Computed properties of KNa3N4Cl2 (Cm)

This crystal was built from K2N2Cl (C2/m) by replacing 75% of the K by Na in an ordered pattern.

We optimised the atoms and lattice with plane-wave r2SCAN in our DFT code, keeping the symmetry. For comparison we relaxed it with the hybrid HSE06 (our DFT code) and PBEsol (our DFT code).

Computing times, on virtual CPUs of a shared AMD EPYC server
Method | k-points | One run
r2SCAN (our DFT code) | 8×5×8 | 2 min on 1 CPU
PBEsol (our DFT code) | 8×5×8 | 73 s on 1 CPU
r2SCAN (our DFT code, second run) | 8×5×8 | 64 s on 1 CPU
HSE06 (our DFT code) | 8×5×8 | 80 s on 8 CPUs
One run is the wall time to compute the 10-atom cell from scratch, at fixed geometry with those k-points, plus any analysis of its bands, orbitals and charges, which differs between methods.

HSE06 tends to make a metal's bands too wide and its moments too large, so a GGA is often nearer to measurement. The density of states is a broadened average over interpolated bands, and can be 20% or more from the value at the Fermi level itself.

The crystal is monoclinic, Cm (No. 8), with a = 13.836 Å, b = 3.855 Å, c = 6.916 Å, β = 95.2°. Its sites are N 2a (0.2773, 0, 0.851), 2a (0.7825, 0, 0.301), 2a (0.2283, 0, 0.704), 2a (0.7330, 0, 0.154); Cl 2a (0.9957, 0, 0.984), 2a (0.4863, 0, 0.512); Na 2a (0.3807, 0, 0.144), 2a (0.8665, 0, 0.637), 2a (0.6210, 0, 0.857); K 2a (0.1285, 0, 0.356).

Property | r2SCAN | HSE06 | PBEsol
Formation energy (eV/atom) | −0.869 | −0.674 | −0.770
Volume per atom (Å³) | 18.37 | 18.99 | 18.26
Bulk modulus (GPa) | n/a | n/a | 24
Density of states within 0.4 eV of E_F (states/eV per atom) | 0.42 | 0.30 | 0.43
Shear modulus (GPa) | n/a | n/a | 12
Debye temperature from elasticity (K) | n/a | n/a | 301

It has no band gap in r2SCAN, and the states at the Fermi level are mainly N p. It has none in HSE06 either. Local-orbital LDA in the program CP2K disagrees on the volume per atom, giving 16.90 Å³.

At 0 K, r2SCAN finds no imaginary vibration at the zone centre. Its r2SCAN energy of mixing from K2N2Cl and Na2N2Cl in the C2/m structure is +15 meV/atom.